Relaxed structures from a DFT study of interstitial Ti in Si2ON2 (Cmc21)

They can include metastable forms and reference structures, such as a clean host or a free molecule. Learned potentials proposed many of the starting structures, and made any amorphous part.

A periodic cell (N32O16Si32Ti, charge +2, atomic moments summing to 1.7 μB), relaxed in r2SCAN:
81
Lattice="8.8846 -5.5009 0 -8.8846 -5.5009 0 0 -5.5009 -9.712" pbc="T T T"
Si -2.844 -12.893 -9.7
Si 2.906 -12.915 -9.694
Si -7.305 -10.158 -9.692
Si -1.52 -10.157 -9.691
Si 1.609 -10.159 -9.709
Si 7.336 -10.159 -9.707
Si -2.848 -7.413 -9.691
Si 2.902 -7.394 -9.704
O -4.414 -12.555 -9.455
O 0.014 -15.319 -9.44
O 4.471 -12.591 -9.431
O 0.046 -9.819 -9.44
N -2.494 -14.423 -8.955
N 2.526 -14.426 -8.954
N -6.935 -11.674 -8.951
N 1.977 -11.67 -8.953
N 6.963 -11.667 -8.95
N -2.464 -8.923 -8.953
N 2.554 -8.924 -8.957
N -1.893 -11.671 -8.948
Si -1.52 -11.801 -7.281
Si 1.619 -11.83 -7.285
Si -5.975 -9.074 -7.286
Si -2.849 -9.072 -7.285
Si 2.866 -9.05 -7.294
Si 6.073 -9.048 -7.294
Si -1.564 -6.327 -7.282
Si 1.577 -6.299 -7.284
O 0.048 -12.101 -7
O -4.412 -9.402 -7.035
O 0.007 -6.591 -6.999
O 4.469 -9.379 -6.939
N -2.424 -13.063 -6.525
N 2.539 -13.064 -6.523
N -6.887 -10.312 -6.521
N -1.937 -10.31 -6.519
N 2.028 -10.328 -6.483
N 6.906 -10.327 -6.479
N -2.48 -7.563 -6.52
N 2.479 -7.563 -6.528
Si 1.488 -10.191 -4.851
Si -5.991 -7.394 -4.855
Si -2.835 -7.391 -4.853
Si 2.847 -7.423 -4.871
Si 6.092 -7.42 -4.867
Si -1.622 -10.147 -4.848
Ti 4.473 -9.965 -4.8
Si -1.431 -4.689 -4.849
Si 1.681 -4.647 -4.85
O 4.471 -7.397 -4.667
O -0.047 -9.804 -4.587
O -4.413 -6.833 -4.647
O 0.106 -4.304 -4.594
N -1.978 -11.66 -4.079
N 1.928 -11.681 -4.094
N 2.513 -8.978 -4.115
N 6.434 -8.975 -4.113
N -6.258 -8.913 -4.096
N -2.564 -8.91 -4.093
N -1.872 -6.177 -4.089
N 2.032 -6.163 -4.083
O 4.472 -9.509 -2.419
Si -2.857 -9.056 -2.396
Si 2.864 -9.088 -2.4
Si -7.321 -6.333 -2.407
Si -1.506 -6.333 -2.403
Si 1.635 -6.314 -2.41
Si 7.307 -6.312 -2.408
Si -2.803 -3.584 -2.401
Si 2.915 -3.557 -2.397
O -0.009 -12.163 -2.186
O 0.066 -6.664 -2.185
O -4.413 -9.381 -2.097
N -1.919 -10.301 -1.666
N 1.946 -10.316 -1.659
N 2.575 -7.567 -1.672
N 6.368 -7.566 -1.669
N -6.368 -7.549 -1.663
N -2.459 -7.549 -1.659
N -1.889 -4.814 -1.657
N 1.977 -4.803 -1.669

A periodic cell (N32O16Si32Ti, charge +2, atomic moments summing to 1.7 μB), relaxed in r2SCAN:
81
Lattice="8.8846 -5.5009 0 -8.8846 -5.5009 0 0 -5.5009 -9.712" pbc="T T T"
Si -2.819 -12.916 -9.705
Si 2.881 -12.914 -9.703
Si -7.295 -10.165 -9.692
Si 7.356 -10.168 -9.693
Si -1.561 -10.146 -9.694
Si 1.623 -10.146 -9.692
Si -2.87 -7.397 -9.698
Si 2.929 -7.395 -9.697
O 0.031 -9.724 -9.632
O -4.386 -12.565 -9.469
O 4.447 -12.562 -9.46
O 0.03 -15.34 -9.409
N -2.469 -14.428 -8.964
N 2.528 -14.425 -8.961
N -6.909 -11.679 -8.956
N -1.876 -11.666 -8.972
N 1.937 -11.665 -8.969
N 6.973 -11.682 -8.959
N -2.498 -8.922 -8.963
N 2.557 -8.919 -8.961
Si -1.536 -11.815 -7.283
Si 1.594 -11.815 -7.281
Si -5.99 -9.069 -7.289
Si -2.862 -9.075 -7.281
Si 2.921 -9.074 -7.279
Si 6.049 -9.07 -7.292
Si -1.539 -6.337 -7.285
Si 1.601 -6.337 -7.284
O 0.029 -12.14 -7.026
O -4.428 -9.409 -7.021
O 4.487 -9.41 -7.022
O 0.03 -6.665 -7.027
N -2.458 -13.063 -6.536
N 2.516 -13.062 -6.533
N -6.928 -10.309 -6.537
N -1.916 -10.306 -6.539
N 1.976 -10.306 -6.537
N 6.988 -10.309 -6.538
N -2.492 -7.56 -6.535
N 2.553 -7.559 -6.533
Si -1.533 -10.151 -4.871
Si 1.592 -10.148 -4.869
Si -6.018 -7.399 -4.865
Si -2.874 -7.435 -4.868
Si 2.934 -7.433 -4.866
Si 6.076 -7.4 -4.868
Si -1.58 -4.696 -4.878
Si 1.639 -4.695 -4.877
O 0.029 -9.815 -4.617
O -4.445 -7.149 -4.582
O 4.504 -7.144 -4.584
O 0.029 -4.392 -4.52
N -1.898 -11.662 -4.105
N 1.959 -11.659 -4.104
N -6.462 -8.891 -4.054
N -2.457 -8.923 -4.103
N 2.516 -8.92 -4.101
N 6.513 -8.894 -4.059
N -1.977 -6.172 -4.106
N 2.039 -6.169 -4.105
Si -1.576 -6.327 -2.452
Si 1.64 -6.326 -2.45
Ti 0.031 -3.645 -2.49
Si -2.788 -9.079 -2.433
Si 2.849 -9.08 -2.431
Si -7.268 -6.319 -2.434
Si 7.324 -6.322 -2.435
Si -2.924 -3.547 -2.429
Si 2.982 -3.544 -2.426
O 0.031 -6.487 -2.259
O -4.364 -9.435 -2.184
O 4.424 -9.446 -2.185
O 0.029 -1.366 -2.231
N -1.839 -10.311 -1.676
N 1.896 -10.309 -1.675
N -2.445 -7.561 -1.669
N 2.51 -7.559 -1.667
N -6.322 -7.549 -1.672
N 6.375 -7.549 -1.674
N -1.871 -4.749 -1.708
N 1.933 -4.749 -1.706

A periodic cell (N32O16Si32Ti, atomic moments summing to 1.7 μB), relaxed in r2SCAN:
81
Lattice="8.8846 -5.5009 0 -8.8846 -5.5009 0 0 -5.5009 -9.712" pbc="T T T"
Si 2.822 -12.957 -9.692
Si -2.879 -12.917 -9.687
Si -7.314 -10.212 -9.696
Si -1.6 -10.168 -9.696
Si 1.528 -10.196 -9.703
Si 7.324 -10.167 -9.703
Si -2.882 -7.413 -9.685
Si 2.85 -7.449 -9.689
O 0.009 -15.362 -9.439
O -4.461 -12.639 -9.408
O -0.03 -9.834 -9.439
O 4.404 -12.543 -9.313
N 1.868 -11.728 -8.953
N 2.503 -14.472 -8.938
N -2.448 -14.412 -8.935
N -6.972 -11.718 -8.92
N -1.956 -11.671 -8.922
N 6.929 -11.674 -8.936
N 2.455 -8.959 -8.937
N -2.535 -8.927 -8.94
Si 1.583 -11.893 -7.252
Si -1.556 -11.794 -7.25
Si -6.011 -9.152 -7.257
Si -2.913 -9.1 -7.259
Si 2.828 -9.041 -7.281
Si 6.074 -9.02 -7.275
O 4.455 -9.371 -7.152
Si -1.635 -6.341 -7.24
Si 1.502 -6.342 -7.25
Ti 4.312 -11.581 -7.114
O 0.014 -12.171 -6.971
O -4.455 -9.58 -7.047
O -0.069 -6.714 -6.992
N -2.738 -7.514 -6.554
N -2.495 -13.032 -6.499
N 2.084 -10.395 -6.512
N -7.019 -10.325 -6.504
N -1.897 -10.269 -6.512
N 6.902 -10.31 -6.501
N -6.22 -7.581 -6.541
N 2.452 -7.579 -6.495
O -4.479 -6.04 -5.208
Si 1.659 -10.253 -4.816
Si -1.543 -10.122 -4.822
Si -5.656 -7.396 -4.755
Si 2.851 -7.429 -4.819
Si 6.008 -7.392 -4.822
Si -3.263 -7.35 -4.767
Si -1.647 -4.704 -4.803
Si 1.532 -4.661 -4.809
O 0.072 -9.941 -4.642
O 4.425 -7.084 -4.626
O -0.062 -4.43 -4.562
N 2.045 -11.744 -4.057
N -1.96 -11.649 -4.08
N 2.518 -8.953 -4.076
N -6.423 -8.935 -4.081
N -2.451 -8.883 -4.086
N 6.368 -8.905 -4.07
N -2.09 -6.191 -4.059
N 1.922 -6.198 -4.078
Si -2.876 -9.074 -2.439
Si 2.863 -9.113 -2.401
Si -7.306 -6.38 -2.423
Si -1.618 -6.342 -2.426
Si 1.541 -6.349 -2.412
Si 7.304 -6.316 -2.413
Si -2.887 -3.573 -2.401
Si 2.862 -3.611 -2.43
O -0.01 -12.176 -2.186
O -4.445 -9.442 -2.175
O -0.036 -6.667 -2.186
O 4.434 -9.409 -2.122
N 1.942 -10.361 -1.652
N -1.94 -10.308 -1.653
N 2.483 -7.594 -1.65
N -1.957 -4.815 -1.654
N -6.398 -7.611 -1.637
N -2.533 -7.568 -1.64
N 6.342 -7.546 -1.647
N 1.932 -4.85 -1.647

A periodic cell (N64O32Si64Ti, charge +1, atomic moments summing to 2.3 μB), relaxed in r2SCAN:
161
Lattice="-8.8846 0 9.712 8.8846 0 9.712 -8.8846 11.0019 0" pbc="T T T"
N -6.391 7.589 0.766
Si -2.895 1.907 2.407
Si -1.577 4.656 2.417
Si -6.014 7.424 2.434
Si -7.314 10.168 2.417
O -4.444 7.088 2.681
O -8.887 9.859 2.675
N -1.984 0.655 3.164
N 1.955 0.681 3.173
N -2.507 3.414 3.172
N -6.949 6.191 3.188
N -6.385 8.938 3.183
Si -1.635 0.775 4.827
Si 1.583 0.786 4.829
Si -2.882 3.555 4.84
Si -1.568 6.327 4.847
Si -6.016 3.586 4.862
Si -7.321 6.331 4.861
Si -6.013 9.072 4.854
O -0.028 1.147 5.011
O -4.434 3.917 5.112
O -8.893 6.649 5.105
O -4.444 9.396 5.104
Ti 0.131 3.286 5.548
N -2.503 2.044 5.608
N -6.382 2.074 5.612
N 2.37 2.116 5.626
N -6.941 4.824 5.615
N -1.862 4.761 5.595
N -2.521 7.538 5.605
N -6.398 7.576 5.613
N -10.826 10.291 5.608
N -6.94 10.321 5.616
Si -6.02 1.929 7.286
Si -2.873 1.905 7.295
Si 2.835 1.936 7.299
Si -7.32 4.677 7.286
Si -1.603 4.683 7.316
Si 1.631 4.723 7.332
Si -11.752 7.411 7.284
Si -6.027 7.425 7.285
Si -2.889 7.422 7.281
Si -10.46 10.159 7.287
Si -7.315 10.178 7.295
Si -1.577 10.164 7.282
O -4.445 1.601 7.533
O 4.41 1.601 7.476
O -8.889 4.338 7.53
O 0.016 4.417 7.492
O -4.456 7.094 7.528
O -8.885 9.846 7.519
N -6.952 0.693 8.037
N -1.946 0.668 8.041
N 1.923 0.692 8.048
N -6.384 3.441 8.036
N -2.493 3.421 8.046
N -10.831 6.17 8.038
N -6.957 6.191 8.039
N -1.966 6.182 8.046
N -11.38 8.92 8.04
N -6.386 8.941 8.037
N -2.506 8.922 8.033
N 2.51 3.453 8.06
N 1.96 6.219 8.062
Si -7.322 0.835 9.708
Si -1.578 0.817 9.72
Si 1.56 0.834 9.727
Si 7.304 0.815 9.702
Si -11.756 3.568 9.707
Si -6.018 3.585 9.707
Si -2.875 3.569 9.726
Si 2.876 3.59 9.74
Si -10.458 6.319 9.709
Si -7.32 6.338 9.71
Si -1.583 6.324 9.723
Si 1.572 6.349 9.735
Si -14.893 9.092 9.714
Si -11.754 9.067 9.714
Si -6.019 9.087 9.712
Si -2.879 9.071 9.706
O -8.896 1.15 9.953
O -0.011 1.157 9.969
O -4.444 3.903 9.957
O 4.447 3.906 9.977
O -8.891 6.654 9.964
O -0.008 6.654 9.951
O -13.322 9.406 9.962
O -4.447 9.406 9.956
N -6.394 2.076 10.463
N -2.512 2.056 10.469
N 2.488 2.079 10.474
N 6.371 2.052 10.455
N -10.82 4.803 10.46
N -6.944 4.827 10.462
N -1.938 4.806 10.468
N 1.943 4.833 10.477
N -11.392 7.553 10.465
N -6.392 7.578 10.464
N -2.515 7.56 10.464
N -15.825 10.329 10.464
N -10.824 10.306 10.466
N -6.945 10.325 10.469
N -1.941 10.303 10.455
Si -6.005 1.926 12.124
Si -2.867 1.908 12.146
Si 2.853 1.925 12.149
Si -7.314 4.68 12.126
Si -1.572 4.662 12.144
Si -11.758 7.41 12.136
Si -6.02 7.429 12.134
Si -2.881 7.405 12.138
Si -10.456 10.159 12.141
Si -7.318 10.177 12.143
Si -1.58 10.15 12.125
Si 1.568 4.679 12.151
O -4.443 1.592 12.392
O 4.425 1.594 12.387
O -8.884 4.313 12.388
O 0 4.342 12.391
O -4.454 7.083 12.387
O -8.886 9.836 12.389
N -1.944 0.666 12.896
N 1.927 0.686 12.898
N -6.373 3.444 12.882
N -2.502 3.421 12.895
N 2.504 3.441 12.9
N -10.827 6.163 12.893
N -6.957 6.188 12.893
N -1.952 6.169 12.894
N -11.379 8.914 12.896
N -6.386 8.936 12.893
N -2.499 8.913 12.889
Si -6.007 3.596 14.55
Si -1.573 0.811 14.568
Si 1.567 0.834 14.572
Si -2.864 3.562 14.569
Si -1.577 6.314 14.567
Si -7.317 6.368 14.562
Si -11.757 9.064 14.565
Si -6.012 9.095 14.564
Si -2.876 9.052 14.561
O -0.006 1.152 14.823
O -4.446 3.88 14.83
O -8.889 6.677 14.823
O -4.439 9.408 14.81
N -2.509 2.049 15.316
N -6.965 4.835 15.328
N -1.945 4.803 15.322
N -6.38 7.582 15.325
N -2.509 7.55 15.32
N -10.823 10.298 15.319
N -6.941 10.326 15.325
Si -2.887 1.911 16.986
Si -1.577 4.659 16.996
Si -6.002 7.454 17
Si -7.318 10.184 16.997
O -4.441 7.098 17.243
O -8.888 9.849 17.245
N -1.966 0.67 17.745
N -2.513 3.42 17.744
N -6.376 8.954 17.752

A periodic cell (N32O16Si32Ti, charge +1, atomic moments summing to 2.3 μB), relaxed in r2SCAN:
81
Lattice="8.8846 -5.5009 0 -8.8846 -5.5009 0 0 -5.5009 -9.712" pbc="T T T"
O -4.444 -12.589 -9.66
O 0.027 -15.371 -9.479
O 4.462 -12.588 -9.484
O -0.006 -9.916 -9.462
N -2.484 -14.449 -8.982
N 2.523 -14.428 -8.976
N 1.968 -11.688 -8.978
N 6.964 -11.688 -8.973
N -2.484 -8.921 -8.966
N 2.497 -8.938 -8.984
N -6.853 -11.664 -8.949
N -2.058 -11.658 -8.924
Ti -4.372 -11.912 -7.614
Si -1.536 -11.82 -7.281
Si 1.598 -11.817 -7.309
Si -6.018 -9.057 -7.3
Si -2.839 -9.058 -7.294
Si 2.915 -9.087 -7.318
Si 5.99 -9.086 -7.314
Si -1.565 -6.318 -7.299
Si 1.563 -6.317 -7.292
O 0.02 -12.192 -7.078
O -4.429 -9.498 -7.067
O 0.01 -6.693 -7.052
O 4.451 -9.555 -7.009
N 1.921 -10.29 -6.56
N 6.983 -10.292 -6.557
N 2.604 -7.52 -6.566
N -2.558 -13.034 -6.547
N 2.543 -13.049 -6.547
N -6.951 -10.302 -6.547
N -1.907 -10.304 -6.536
N -2.515 -7.55 -6.541
Si -1.546 -10.16 -4.855
Si 1.584 -10.164 -4.879
Si -5.995 -7.414 -4.864
Si -2.863 -7.414 -4.859
Si -1.557 -4.667 -4.877
Si 1.574 -4.662 -4.866
Si 2.889 -7.416 -4.848
Si 6.032 -7.421 -4.835
O 0.019 -9.827 -4.603
O -4.43 -7.087 -4.596
O 4.46 -7.054 -4.613
O 0.009 -4.332 -4.607
N -1.915 -11.681 -4.119
N 1.946 -11.678 -4.132
N -6.365 -8.934 -4.13
N -2.496 -8.934 -4.122
N 2.524 -8.93 -4.127
N 6.394 -8.935 -4.116
N -1.922 -6.178 -4.124
N 1.947 -6.181 -4.127
Si -7.318 -6.322 -2.462
Si -1.544 -6.329 -2.454
Si 2.875 -3.585 -2.455
Si -2.857 -9.086 -2.449
Si 2.887 -9.083 -2.448
Si 1.588 -6.332 -2.448
Si 7.321 -6.332 -2.44
Si -2.859 -3.586 -2.439
O 0.004 -12.146 -2.192
O -4.434 -9.376 -2.191
O 4.455 -9.413 -2.197
O 0.021 -6.653 -2.196
N -1.941 -10.328 -1.69
N 1.961 -10.324 -1.695
N -6.432 -7.587 -1.714
N -2.437 -7.587 -1.7
N 2.518 -7.571 -1.697
N 6.4 -7.576 -1.691
N -1.938 -4.83 -1.684
N 1.955 -4.825 -1.694
Si -2.839 -7.463 -0.051
Si 2.837 -1.953 -0.064
Si 2.895 -7.417 -0.026
Si -7.283 -4.663 -0.026
Si -1.586 -4.67 -0.015
Si 1.574 -4.692 -0.024
Si 7.338 -4.687 -0.024
Si -2.854 -1.914 -0.02

A periodic cell (N32O16Si32Ti, charge +3, net moment 1 μB), relaxed in HSE06:
81
Lattice="8.8846 -5.5009 0 -8.8846 -5.5009 0 0 -5.5009 -9.712" pbc="T T T"
Si -2.837 -7.424 -9.709
Si 2.828 -7.423 -9.709
O -0.004 -15.109 -9.549
O -4.481 -12.584 -9.417
O 4.473 -12.583 -9.417
O -0.004 -9.91 -9.438
Ti -0.004 -13.064 -9.324
N -1.846 -11.763 -9.019
N 1.836 -11.762 -9.018
N -6.992 -11.671 -8.95
N 6.983 -11.671 -8.951
N -2.49 -8.94 -8.951
N 2.48 -8.94 -8.951
N -2.381 -14.364 -8.928
N 2.371 -14.364 -8.929
O -0.004 -12.315 -7.366
Si -1.641 -11.836 -7.263
Si 1.632 -11.836 -7.262
Si -2.872 -9.072 -7.277
Si 2.863 -9.071 -7.278
Si -1.567 -6.332 -7.255
Si 1.558 -6.332 -7.254
Si -6.025 -9.092 -7.25
Si 6.016 -9.092 -7.249
O -4.45 -9.422 -7.109
O 4.44 -9.422 -7.109
O -0.005 -6.663 -7.02
N -2.521 -13.071 -6.51
N 2.512 -13.071 -6.509
N -6.957 -10.321 -6.507
N -1.925 -10.332 -6.541
N 1.916 -10.332 -6.541
N 6.948 -10.322 -6.506
N -2.503 -7.573 -6.52
N 2.495 -7.573 -6.519
Si -1.575 -10.183 -4.843
Si 1.565 -10.183 -4.843
Si -5.981 -7.422 -4.824
Si -2.851 -7.422 -4.839
Si 2.842 -7.422 -4.838
Si 5.972 -7.423 -4.824
Si -1.561 -4.665 -4.827
Si 1.552 -4.665 -4.827
O -0.005 -9.862 -4.618
O -4.415 -7.072 -4.584
O 4.407 -7.072 -4.584
O -0.004 -4.289 -4.583
N -1.948 -11.695 -4.103
N 1.939 -11.695 -4.102
N -6.358 -8.946 -4.099
N -2.51 -8.947 -4.103
N 2.5 -8.947 -4.104
N 6.349 -8.946 -4.098
N -1.859 -6.212 -4.073
N 1.85 -6.211 -4.073
Si -2.899 -9.109 -2.445
Si 2.889 -9.108 -2.446
Si -7.323 -6.349 -2.435
Si -1.579 -6.344 -2.393
Si 1.57 -6.344 -2.392
Si 7.313 -6.349 -2.436
Si -2.882 -3.584 -2.427
Si 2.873 -3.583 -2.428
O -0.005 -12.14 -2.157
O -4.453 -9.419 -2.136
O 4.443 -9.42 -2.137
O -0.005 -6.732 -1.834
N -1.961 -10.335 -1.675
N 1.951 -10.334 -1.676
N -6.4 -7.582 -1.663
N -2.515 -7.596 -1.667
N 2.507 -7.595 -1.666
N 6.391 -7.582 -1.664
N -1.937 -4.825 -1.675
N 1.928 -4.825 -1.675
Si -2.957 -7.432 -0.029
Si 2.948 -7.431 -0.028
Si -7.276 -4.69 -0.026
Si 7.267 -4.69 -0.025
Si -1.574 -4.641 -0.021
Si 1.565 -4.641 -0.021

A periodic cell (N32O16Si32Ti, charge +2, net moment 2 μB), relaxed in HSE06:
81
Lattice="8.8846 -5.5009 0 -8.8846 -5.5009 0 0 -5.5009 -9.712" pbc="T T T"
O -0.003 -15.298 -9.571
O -4.452 -12.621 -9.427
O 4.442 -12.616 -9.428
O -0.004 -9.848 -9.446
Ti -0.008 -13.167 -9.145
N -1.866 -11.728 -8.983
N 1.854 -11.731 -8.982
N -2.504 -8.945 -8.954
N 2.494 -8.948 -8.955
N -2.343 -14.369 -8.926
N 2.34 -14.373 -8.927
N -6.943 -11.687 -8.947
N 6.934 -11.684 -8.948
Si -6.047 -9.084 -7.262
Si -2.893 -9.066 -7.283
Si 2.884 -9.068 -7.284
Si 6.039 -9.082 -7.262
Si -1.574 -6.336 -7.267
Si 1.565 -6.339 -7.266
O -0.006 -12.215 -7.188
Si -1.633 -11.807 -7.245
Si 1.622 -11.809 -7.244
O -4.471 -9.41 -7.109
O 4.463 -9.41 -7.114
O -0.005 -6.671 -7.053
N -2.511 -13.065 -6.511
N 2.499 -13.068 -6.51
N -6.967 -10.322 -6.517
N -1.96 -10.31 -6.522
N 1.953 -10.312 -6.522
N 6.96 -10.319 -6.515
N -2.516 -7.568 -6.524
N 2.507 -7.571 -6.522
Si -1.579 -10.168 -4.839
Si 1.571 -10.171 -4.839
Si -6.001 -7.423 -4.83
Si -2.869 -7.418 -4.845
Si 2.859 -7.419 -4.844
Si 5.991 -7.421 -4.83
Si -1.565 -4.668 -4.836
Si 1.556 -4.67 -4.837
O -0.004 -9.851 -4.628
O -4.435 -7.082 -4.591
O 4.426 -7.081 -4.59
O -0.004 -4.317 -4.582
N -1.943 -11.687 -4.102
N 1.933 -11.69 -4.101
N -6.376 -8.941 -4.099
N -2.511 -8.934 -4.096
N 2.503 -8.936 -4.098
N 6.368 -8.938 -4.098
N -1.906 -6.196 -4.092
N 1.894 -6.198 -4.091
Si -2.901 -9.094 -2.437
Si 2.891 -9.095 -2.438
Si -7.317 -6.345 -2.432
Si -1.571 -6.342 -2.419
Si 1.561 -6.345 -2.418
Si 7.308 -6.343 -2.433
Si -2.87 -3.588 -2.426
Si 2.861 -3.59 -2.427
O -0.005 -12.129 -2.159
O -4.46 -9.415 -2.153
O 4.45 -9.413 -2.152
O -0.006 -6.728 -2.032
N -1.983 -10.337 -1.676
N 1.976 -10.34 -1.677
N -6.399 -7.585 -1.665
N -2.515 -7.582 -1.673
N 2.504 -7.585 -1.671
N 6.389 -7.582 -1.666
N -1.933 -4.829 -1.674
N 1.925 -4.832 -1.674
Si -2.908 -7.423 -0.019
Si 2.898 -7.424 -0.018
Si -7.284 -4.718 -0.028
Si 1.558 -4.652 -0.014
Si 7.277 -4.715 -0.027
Si -1.568 -4.649 -0.013
Si -2.866 -1.935 0
Si 2.856 -1.938 0.001

A periodic cell (N32O16Si32Ti, charge +1, net moment 3 μB), relaxed in HSE06:
81
Lattice="8.8846 -5.5009 0 -8.8846 -5.5009 0 0 -5.5009 -9.712" pbc="T T T"
Si -2.887 -7.44 -9.711
Si 2.875 -7.447 -9.711
O 0 -15.368 -9.569
O -0.005 -9.814 -9.453
O -4.434 -12.623 -9.447
O 4.423 -12.615 -9.449
Ti -0.025 -13.209 -8.981
N -6.932 -11.702 -8.952
N -1.89 -11.704 -8.959
N 1.87 -11.716 -8.961
N 6.923 -11.696 -8.952
N 2.508 -8.956 -8.956
N -2.518 -8.948 -8.953
N -2.4 -14.41 -8.94
N 2.41 -14.422 -8.944
Si -6.054 -9.082 -7.271
Si -2.906 -9.066 -7.28
Si 2.898 -9.071 -7.284
Si 6.049 -9.078 -7.269
Si -1.577 -6.339 -7.275
Si 1.569 -6.345 -7.276
Si -1.623 -11.795 -7.239
Si 1.608 -11.802 -7.241
O -0.008 -12.054 -7.058
O -4.479 -9.394 -7.071
O 4.473 -9.395 -7.079
O -0.005 -6.675 -7.058
N -2.496 -13.067 -6.509
N 2.483 -13.073 -6.51
N -6.965 -10.33 -6.526
N -1.997 -10.304 -6.508
N 1.991 -10.311 -6.511
N 6.959 -10.325 -6.523
N -2.52 -7.565 -6.526
N 2.511 -7.572 -6.526
Si 2.873 -7.422 -4.85
Si -1.582 -10.162 -4.843
Si 1.574 -10.168 -4.846
Si -6.019 -7.427 -4.836
Si -2.883 -7.418 -4.85
Si 6.009 -7.423 -4.835
Si -1.57 -4.673 -4.846
Si 1.562 -4.678 -4.849
O -0.003 -9.846 -4.642
O -4.451 -7.098 -4.597
O 4.441 -7.098 -4.596
O -0.003 -4.35 -4.591
N -1.941 -11.681 -4.099
N 1.929 -11.687 -4.1
N -6.394 -8.939 -4.097
N -2.506 -8.926 -4.092
N 2.5 -8.932 -4.096
N 6.387 -8.934 -4.095
N -1.952 -6.181 -4.101
N 1.94 -6.186 -4.101
Si -2.896 -9.085 -2.432
Si 2.888 -9.088 -2.435
Si -7.315 -6.346 -2.431
Si -1.576 -6.338 -2.435
Si 1.566 -6.343 -2.436
Si 7.306 -6.342 -2.431
Si -2.865 -3.589 -2.426
Si 2.856 -3.593 -2.427
O -0.005 -12.134 -2.165
O -4.46 -9.413 -2.171
O 4.452 -9.411 -2.171
O -0.006 -6.695 -2.194
N -1.984 -10.339 -1.679
N 1.98 -10.344 -1.682
N -6.397 -7.588 -1.665
N -2.515 -7.574 -1.68
N 2.503 -7.579 -1.679
N 6.387 -7.582 -1.665
N -1.935 -4.83 -1.67
N 1.927 -4.835 -1.672
Si -2.873 -7.425 -0.013
Si 2.863 -7.43 -0.012
Si -7.28 -4.725 -0.028
Si -1.567 -4.657 -0.004
Si 1.555 -4.665 -0.006
Si 7.279 -4.721 -0.026

A periodic cell (N32O16Si32Ti, net moment 2 μB), relaxed in HSE06:
81
Lattice="8.8846 -5.5009 0 -8.8846 -5.5009 0 0 -5.5009 -9.712" pbc="T T T"
Si -2.965 -12.924 -9.693
Si 2.969 -12.922 -9.692
Si -7.304 -10.172 -9.708
Si 7.307 -10.173 -9.707
Si -2.769 -7.482 -9.69
Si 2.774 -7.48 -9.69
Ti 0.002 -12.439 -9.586
O 0.001 -15.2 -9.512
O 4.534 -12.65 -9.432
O -4.529 -12.645 -9.436
N -2.523 -14.445 -8.95
N 2.523 -14.441 -8.951
N -7.002 -11.688 -8.951
N -1.972 -11.717 -8.963
N 1.976 -11.712 -8.964
N 7.007 -11.69 -8.952
N -2.39 -8.991 -8.954
N 2.399 -8.989 -8.955
O 0.002 -12.253 -7.258
Si -1.62 -11.858 -7.288
Si 1.624 -11.856 -7.288
Si -5.976 -9.106 -7.277
Si -2.819 -9.118 -7.315
Si 2.825 -9.116 -7.315
Si 5.98 -9.108 -7.275
Si -1.563 -6.346 -7.268
Si 1.568 -6.345 -7.268
O -4.401 -9.422 -7.06
O 4.405 -9.424 -7.056
O 0.002 -6.63 -6.97
N -2.504 -13.104 -6.509
N 2.51 -13.101 -6.51
N -1.913 -10.359 -6.512
N 1.917 -10.356 -6.513
N -6.903 -10.343 -6.52
N 6.907 -10.345 -6.519
N -2.471 -7.609 -6.531
N 2.478 -7.607 -6.53
Si -2.851 -7.454 -4.863
Si 2.857 -7.452 -4.862
Si -1.574 -4.691 -4.85
Si 1.579 -4.69 -4.852
Si -1.572 -10.202 -4.834
Si 1.576 -10.201 -4.834
Si 5.999 -7.452 -4.838
Si -5.993 -7.45 -4.838
O 0.002 -9.896 -4.583
O -4.42 -7.122 -4.614
O 4.427 -7.122 -4.612
O 0.003 -4.361 -4.64
N -1.966 -11.705 -4.09
N 1.971 -11.704 -4.089
N -6.376 -8.956 -4.095
N -2.489 -8.953 -4.083
N 2.493 -8.952 -4.085
N 6.38 -8.958 -4.093
N -1.922 -6.215 -4.099
N 1.927 -6.214 -4.099
Si -2.884 -9.1 -2.414
Si 2.888 -9.099 -2.415
Si -7.306 -6.346 -2.42
Si -1.587 -6.337 -2.421
Si 1.592 -6.337 -2.421
Si 7.31 -6.346 -2.421
Si -2.843 -3.607 -2.409
Si 2.847 -3.605 -2.41
O 0.002 -12.109 -2.216
O -4.455 -9.406 -2.172
O 4.459 -9.407 -2.171
O 0.003 -6.772 -2.135
N -1.958 -10.339 -1.66
N 1.962 -10.337 -1.661
N -6.407 -7.593 -1.665
N 6.412 -7.594 -1.665
N -1.898 -4.836 -1.691
N 1.904 -4.836 -1.693
N -2.494 -7.59 -1.639
N 2.501 -7.589 -1.638
O 0.005 -3.406 -0.249
Si -1.209 -4.562 -0.077
Si 1.219 -4.562 -0.077
